Relaxed structures: Ge7Si5

One point defect at a time was put into Ge7Si5: Si vacancy (site 2 of 5); Ge vacancy (site 6 of 7); Si-on-Ge antisite (site 7 of 7). The perfect cell has 24 atoms. Its lattice was held, and the atoms relaxed.

Ge7Si5 (Pm), relaxed in r2SCAN:
{"group": "Pm", "cell": {"a": 6.816, "b": 3.938, "c": 9.641, "beta": 90.04}, "sites": [["Ge", "1a", 0.3306, 0, 0.6666], ["Ge", "1a", 0.6664, 0, 0.3327], ["Ge", "1a", 0.9957, 0, 0.9969], ["Ge", "1b", 0.1668, 0.5, 0.3365], ["Ge", "1b", 0.17, 0.5, 0.0822], ["Ge", "1b", 0.501, 0.5, 0.754], ["Ge", "1b", 0.8364, 0.5, 0.6644], ["Si", "1a", 0.3339, 0, 0.4178], ["Si", "1a", 0.6635, 0, 0.0824], ["Si", "1a", 0.9993, 0, 0.748], ["Si", "1b", 0.504, 0.5, 0.0028], ["Si", "1b", 0.8326, 0.5, 0.4156]]}

Ge7Si5 (Pm), relaxed in PBEsol:
{"group": "Pm", "cell": {"a": 6.809, "b": 3.935, "c": 9.633, "beta": 90.05}, "sites": [["Ge", "1a", 0.3306, 0, 0.6667], ["Ge", "1a", 0.6663, 0, 0.3326], ["Ge", "1a", 0.9954, 0, 0.9967], ["Ge", "1b", 0.1668, 0.5, 0.3366], ["Ge", "1b", 0.17, 0.5, 0.0822], ["Ge", "1b", 0.5012, 0.5, 0.7543], ["Ge", "1b", 0.8365, 0.5, 0.6642], ["Si", "1a", 0.3339, 0, 0.4179], ["Si", "1a", 0.6633, 0, 0.0824], ["Si", "1a", 0.9992, 0, 0.7478], ["Si", "1b", 0.5042, 0.5, 0.0031], ["Si", "1b", 0.8325, 0.5, 0.4155]]}

A neutral Si vacancy (site 2 of 5) in Ge7Si5 (Pm), 24-atom cell, relaxed in r2SCAN:
23
Lattice="-6.8161 3.9376 -0.0021 6.8161 3.9376 0.0021 -0.003 -3.9376 -9.6415" pbc="T T T"
Ge -1.135 -1.969 -8.861
Si -4.605 -0.178 -8.852
Si 2.212 0.178 -8.85
Ge -1.218 1.969 -8.907
Ge -4.537 -0.015 -6.454
Ge 2.279 0.015 -6.452
Ge -1.146 1.969 -6.4
Ge 5.68 1.969 -6.411
Si -5.67 1.969 -5.67
Si -2.278 -0.017 -5.6
Si 1.154 1.969 -5.581
Si -2.278 3.954 -5.6
Ge -5.687 1.969 -3.261
Ge 1.216 1.969 -3.159
Ge 4.536 3.855 -3.177
Ge -2.28 4.02 -3.179
Si 0.007 0.012 -2.487
Ge -3.377 1.969 -2.459
Si 0.007 3.926 -2.487
Ge 3.432 1.969 -1.98
Ge 0.012 -0.006 -0.096
Si -3.38 1.969 -0.072
Ge 0.012 3.943 -0.096

A neutral Si vacancy (site 2 of 5) in Ge7Si5 (Pm), 24-atom cell, relaxed in PBEsol:
23
Lattice="-6.8093 3.935 -0.0031 6.8093 3.935 0.0031 -0.0044 -3.935 -9.6329" pbc="T T T"
Ge -1.141 -1.967 -8.872
Si -4.522 -0.05 -8.921
Si 2.287 0.05 -8.918
Ge -1.261 1.967 -8.885
Ge -4.516 0.008 -6.493
Ge 2.294 -0.008 -6.49
Ge -1.133 -1.967 -6.414
Ge -1.146 1.967 -6.359
Si -5.659 1.967 -5.669
Si -2.282 -0.03 -5.574
Si 1.181 1.967 -5.626
Si -2.282 3.965 -5.574
Ge -5.686 1.967 -3.259
Ge 1.198 1.967 -3.173
Ge 4.501 3.828 -3.136
Ge -2.308 4.042 -3.139
Si -0.01 0.006 -2.483
Si -0.01 3.929 -2.483
Ge -3.38 1.967 -2.444
Ge 3.362 1.967 -1.865
Ge 0.028 -0.013 -0.084
Si -3.396 1.967 -0.058
Ge 0.028 3.948 -0.084

A neutral Ge vacancy (site 6 of 7) in Ge7Si5 (Pm), 24-atom cell, relaxed in r2SCAN:
23
Lattice="-6.8161 3.9376 -0.0021 6.8161 3.9376 0.0021 -0.003 -3.9376 -9.6415" pbc="T T T"
Ge -6.745 0 -9.634
Si -3.482 1.919 -9.567
Si 3.334 2.019 -9.565
Ge -1.182 -1.976 -8.885
Si 2.293 0 -8.876
Ge -1.182 1.976 -8.885
Si -4.555 0 -8.609
Ge 2.275 0 -6.472
Ge -1.141 1.987 -6.437
Ge 5.675 1.951 -6.435
Si -5.673 1.961 -5.698
Si 1.143 1.977 -5.695
Si -2.195 0 -5.595
Si -2.288 3.938 -5.618
Ge -5.691 1.958 -3.286
Ge 1.125 1.98 -3.284
Ge -2.246 0 -3.19
Ge -2.258 3.938 -3.217
Si 0.039 0 -2.421
Ge -3.427 1.984 -2.351
Si 0.006 3.938 -2.447
Ge 3.389 1.954 -2.348
Ge 0.022 3.938 -0.039

A neutral Ge vacancy (site 6 of 7) in Ge7Si5 (Pm), 24-atom cell, relaxed in PBEsol:
23
Lattice="-6.8093 3.935 -0.0031 6.8093 3.935 0.0031 -0.0044 -3.935 -9.6329" pbc="T T T"
Si -3.498 1.903 -9.531
Si 3.311 2.032 -9.528
Ge -1.19 -1.975 -8.876
Si 2.288 0 -8.86
Ge -1.19 1.975 -8.876
Si -4.58 0 -8.518
Ge 2.257 0 -6.457
Ge -1.128 1.984 -6.421
Ge 5.681 1.951 -6.418
Si -5.618 1.877 -5.746
Si 1.191 2.058 -5.743
Si -2.231 0 -5.59
Si -2.292 3.935 -5.622
Ge -5.678 1.941 -3.318
Ge 1.131 1.994 -3.315
Ge -2.256 3.935 -3.217
Ge 4.559 3.935 -3.166
Si 0.057 0 -2.455
Si 0.008 3.935 -2.447
Ge 3.377 1.943 -2.328
Ge -3.432 1.992 -2.331
Ge -6.733 3.935 -0.005
Ge 0.022 3.935 -0.038

A neutral Si-on-Ge antisite (site 7 of 7) in Ge7Si5 (Pm), 24-atom cell, relaxed in r2SCAN:
24
Lattice="-6.8161 3.9376 -0.0021 6.8161 3.9376 0.0021 -0.003 -3.9376 -9.6415" pbc="T T T"
Si 3.378 -1.969 -9.613
Si 3.374 1.969 -9.613
Ge -1.157 -1.969 -8.859
Si -4.526 0.002 -8.843
Si 2.29 -0.002 -8.841
Ge -1.161 1.969 -8.848
Ge -4.547 0.004 -6.427
Ge 2.269 -0.004 -6.425
Ge -1.139 1.969 -6.397
Ge 5.681 1.969 -6.397
Si -2.278 -0.001 -5.615
Si -5.678 1.969 -5.602
Si 1.14 1.969 -5.633
Si -2.278 3.939 -5.615
Ge -2.255 0 -3.215
Ge 1.115 1.969 -3.236
Ge -2.255 3.938 -3.215
Si 1.116 5.906 -3.235
Si 0.017 -0.022 -2.442
Ge -3.443 1.969 -2.382
Ge 3.4 1.969 -2.371
Si 0.017 3.96 -2.442
Ge -6.783 3.933 -0.039
Ge 0.033 3.942 -0.037

A neutral Si-on-Ge antisite (site 7 of 7) in Ge7Si5 (Pm), 24-atom cell, relaxed in PBEsol:
24
Lattice="-6.8093 3.935 -0.0031 6.8093 3.935 0.0031 -0.0044 -3.935 -9.6329" pbc="T T T"
Si 3.371 -1.967 -9.601
Si 3.368 1.967 -9.602
Ge -1.157 -1.967 -8.853
Si -4.522 0.002 -8.836
Si 2.287 -0.002 -8.832
Ge -1.162 1.967 -8.84
Ge -4.543 0.005 -6.423
Ge 2.266 -0.005 -6.419
Ge -1.139 1.967 -6.389
Ge 5.675 1.967 -6.39
Si -2.277 -0.002 -5.61
Si -5.673 1.967 -5.597
Si 1.139 1.967 -5.629
Si -2.277 3.937 -5.61
Ge -2.253 0 -3.211
Ge 1.112 1.967 -3.234
Ge -2.253 3.935 -3.211
Si 1.113 5.902 -3.233
Si 0.018 -0.024 -2.442
Ge -3.443 1.967 -2.379
Ge 3.395 1.967 -2.366
Si 0.018 3.959 -2.442
Ge -6.775 3.929 -0.043
Ge 0.034 3.941 -0.04
